Relaxed structures: SnBi

The outermost plane of Sn on both faces of a (100) film of SnBi was replaced by Ge, In or Pb. The film has 6 atoms in its cell. They relaxed, at the in-plane lattice that an earlier step gave it.

A (100) film of SnBi, about 9 Å thick, relaxed in PBE (VASP):
6
Lattice="6.2034 0 0 0 3.2904 0 0 0 19.2013" pbc="T T F"
Sn 3.102 1.563 6.565
Bi 0 2.522 6.557
Bi 3.102 0.899 9.601
Sn 0 3.27 9.601
Sn 3.102 1.563 12.636
Bi 0 2.522 12.644

A (100) film of SnBi, about 9 Å thick, with Ge for the outermost Sn, relaxed in PBE (VASP):
6
Lattice="6.2034 0 0 0 3.2904 0 0 0 19.0851" pbc="T T F"
Bi 0 2.187 6.527
Ge 3.102 2.219 6.968
Bi 3.102 0.53 9.543
Sn 0 2.996 9.543
Ge 3.102 2.219 12.117
Bi 0 2.187 12.558

A (100) film of SnBi, about 9 Å thick, with In for the outermost Sn, relaxed in PBE (VASP):
6
Lattice="6.2034 0 0 0 3.2904 0 0 0 19.0851" pbc="T T F"
Bi 0 2.564 6.45
In 3.102 1.835 6.63
Bi 3.102 0.537 9.543
Sn 0 3.004 9.543
In 3.102 1.835 12.455
Bi 0 2.564 12.635

A (100) film of SnBi, about 9 Å thick, with Pb for the outermost Sn, relaxed in PBE (VASP):
6
Lattice="6.2034 0 0 0 3.2904 0 0 0 19.0851" pbc="T T F"
Pb 3.102 1.201 6.372
Bi 0 2.812 6.47
Bi 3.102 1.049 9.543
Sn 0 3.265 9.543
Bi 0 2.812 12.615
Pb 3.102 1.201 12.713
